Relaxed structures: GaAlNAs

One point defect at a time was put into GaAlNAs: Al-on-Ga antisite (4-fold site); As vacancy (next to 3 Al and 1 Ga). The perfect cell has 32 atoms. Its lattice was held, and the atoms relaxed.

GaAlNAs (P3m1), relaxed in r2SCAN (VASP):
{"group": "P3m1", "cell": {"a": 3.599, "c": 11.862}, "sites": [["Al", "1a", 0, 0, 0.7475], ["Al", "1b", "1/3", "2/3", 0.4523], ["As", "1a", 0, 0, 0.5437], ["As", "1b", "1/3", "2/3", 0.8361], ["Ga", "1a", 0, 0, 0.2489], ["Ga", "1b", "1/3", "2/3", 0.0419], ["N", "1a", 0, 0, 0.0858], ["N", "1b", "1/3", "2/3", 0.2938]]}

A neutral Al-on-Ga antisite (4-fold site) in GaAlNAs (P3m1), 32-atom cell, relaxed in r2SCAN (VASP):
{"group": "P3m1", "cell": {"a": 7.197, "c": 11.862}, "sites": [["Al", "1a", 0, 0, 0.251], ["Al", "1a", 0, 0, 0.7521], ["Al", "1b", "1/3", "2/3", 0.5463], ["Al", "3d", 0.3304, 0.1652, 0.5491], ["Al", "3d", 0.5006, 0.0012, 0.253], ["As", "1a", 0, 0, 0.4546], ["As", "1b", "1/3", "2/3", 0.1654], ["As", "3d", 0.3338, 0.1669, 0.1631], ["As", "3d", 0.501, 0.002, 0.4575], ["Ga", "1b", "1/3", "2/3", 0.959], ["Ga", "3d", 0.0032, 0.5016, 0.7509], ["Ga", "3d", 0.3317, 0.1659, 0.9569], ["N", "1a", 0, 0, 0.9107], ["N", "1b", "1/3", "2/3", 0.705], ["N", "3d", 0.0004, 0.5002, 0.9138], ["N", "3d", 0.3212, 0.1606, 0.7076]]}

A neutral Al-on-Ga antisite (4-fold site) in GaAlNAs (P3m1), 32-atom cell, relaxed in PBEsol (VASP):
{"group": "P3m1", "cell": {"a": 7.161, "c": 11.936}, "sites": [["Al", "1a", 0, 0, 0.2519], ["Al", "1a", 0, 0, 0.7523], ["Al", "1b", "1/3", "2/3", 0.5493], ["Al", "3d", 0.3307, 0.1654, 0.5516], ["Al", "3d", 0.5007, 0.0014, 0.2538], ["As", "1a", 0, 0, 0.4545], ["As", "1b", "1/3", "2/3", 0.163], ["As", "3d", 0.3338, 0.1669, 0.1606], ["As", "3d", 0.5009, 0.0019, 0.4571], ["Ga", "1b", "1/3", "2/3", 0.9567], ["Ga", "3d", 0.003, 0.5015, 0.7513], ["Ga", "3d", 0.3318, 0.1659, 0.9544], ["N", "1a", 0, 0, 0.9108], ["N", "1b", "1/3", "2/3", 0.707], ["N", "3d", 0.0002, 0.5001, 0.9135], ["N", "3d", 0.322, 0.161, 0.7092]]}

A neutral As vacancy (next to 3 Al and 1 Ga) in GaAlNAs (P3m1), 32-atom cell, relaxed in r2SCAN (VASP):
{"group": "P3m1", "cell": {"a": 7.197, "c": 11.862}, "sites": [["Al", "1a", 0, 0, 0.5608], ["Al", "1c", "2/3", "1/3", 0.2479], ["Al", "3d", 0.1389, 0.2778, 0.2528], ["Al", "3d", 0.5007, 0.0014, 0.5446], ["As", "1c", "2/3", "1/3", 0.4531], ["As", "3d", 0.0112, 0.5056, 0.171], ["As", "3d", 0.1634, 0.3269, 0.4585], ["Ga", "1a", 0, 0, 0.9088], ["Ga", "1c", "2/3", "1/3", 0.7523], ["Ga", "3d", 0.1767, 0.3533, 0.7496], ["Ga", "3d", 0.5018, 0.0036, 0.9644], ["N", "1a", 0, 0, 0.7219], ["N", "1c", "2/3", "1/3", 0.9158], ["N", "3d", 0.0028, 0.5014, 0.7043], ["N", "3d", 0.1672, 0.3345, 0.9142]]}

A neutral As vacancy (next to 3 Al and 1 Ga) in GaAlNAs (P3m1), 32-atom cell, relaxed in PBEsol (VASP):
{"group": "P3m1", "cell": {"a": 7.161, "c": 11.936}, "sites": [["Al", "1a", 0, 0, 0.5624], ["Al", "1c", "2/3", "1/3", 0.2448], ["Al", "3d", 0.1335, 0.2671, 0.2489], ["Al", "3d", 0.5002, 0.0004, 0.5473], ["As", "1c", "2/3", "1/3", 0.451], ["As", "3d", 0.0159, 0.5079, 0.1703], ["As", "3d", 0.1633, 0.3266, 0.4554], ["Ga", "1a", 0, 0, 0.912], ["Ga", "1c", "2/3", "1/3", 0.7535], ["Ga", "3d", 0.1759, 0.3518, 0.751], ["Ga", "3d", 0.5023, 0.0046, 0.965], ["N", "1a", 0, 0, 0.7227], ["N", "1c", "2/3", "1/3", 0.9161], ["N", "3d", 0.0018, 0.5009, 0.7061], ["N", "3d", 0.167, 0.3339, 0.9146]]}
